Relaxed structures: RuNiAl4

Films of RuNiAl4 with (11-20) faces were cut to different thicknesses. Each has the bulk's composition, and bare surfaces. Indices refer to the conventional cell of the ordered crystal (R-3m). On the cubic axes of the simpler crystal in which Ni and Ru aren't told apart, (11-20) is of the type {110}. The in-plane lattice was held at the bulk's, and all atoms relaxed.

The (11-20) surface of RuNiAl4 (R-3m), 4.0 Å film, relaxed in PBEsol (Quantum ESPRESSO):
12
Lattice="7.0855 0.0005 0 -2.2925 6.5928 0 0 0 15.0183" pbc="T T F"
Ru 3.543 0 6.408
Al 5.903 0.901 6.515
Al -1.11 5.693 6.515
Ni -1.146 3.296 6.661
Al 3.689 2.462 6.762
Al 1.104 4.132 6.762
Al 2.25 0.835 8.256
Al 2.543 5.758 8.256
Ni 0 0 8.358
Al 0.036 2.396 8.503
Al 4.757 4.197 8.503
Ru 2.396 3.297 8.61

The (11-20) surface of RuNiAl4 (R-3m), 6.1 Å film, relaxed in PBEsol (Quantum ESPRESSO):
18
Lattice="7.0855 0.0005 0 -2.2925 6.5928 0 0 0 17.0365" pbc="T T F"
Ru 3.543 0 6.391
Al 3.666 2.447 6.619
Ni -1.146 3.296 6.56
Al 1.127 4.147 6.619
Al 5.865 0.863 6.652
Al -1.072 5.731 6.652
Ni 0 0 8.518
Al 2.466 0.754 8.518
Al 0.002 2.461 8.518
Ru 2.396 3.297 8.518
Al 4.791 4.133 8.518
Al 2.327 5.84 8.518
Al 5.865 0.863 10.385
Al 3.666 2.447 10.418
Al 1.127 4.147 10.418
Al -1.072 5.731 10.385
Ni -1.146 3.296 10.477
Ru 3.543 0 10.646

The (11-20) surface of RuNiAl4 (R-3m), 8.1 Å film, relaxed in PBEsol (Quantum ESPRESSO):
24
Lattice="7.0855 0.0005 0 -2.2925 6.5928 0 0 0 19.0548" pbc="T T F"
Ru 3.543 0 6.434
Al 3.694 2.449 6.525
Al 1.099 4.144 6.525
Ni -1.146 3.296 6.613
Al 5.87 0.871 6.65
Al -1.077 5.723 6.65
Ru 2.396 3.297 8.381
Ni 0 0 8.483
Al 2.437 0.783 8.518
Al 2.356 5.81 8.518
Al 0.02 2.479 8.576
Al 4.773 4.114 8.576
Al 5.919 0.818 10.479
Al 3.502 2.513 10.537
Al 1.291 4.08 10.537
Al -1.126 5.776 10.479
Ni -1.146 3.296 10.572
Ru 3.543 0 10.673
Ni 0 0 12.442
Al 0.07 2.426 12.404
Al 4.723 4.167 12.404
Al 2.246 0.848 12.53
Al 2.547 5.746 12.53
Ru 2.396 3.297 12.621
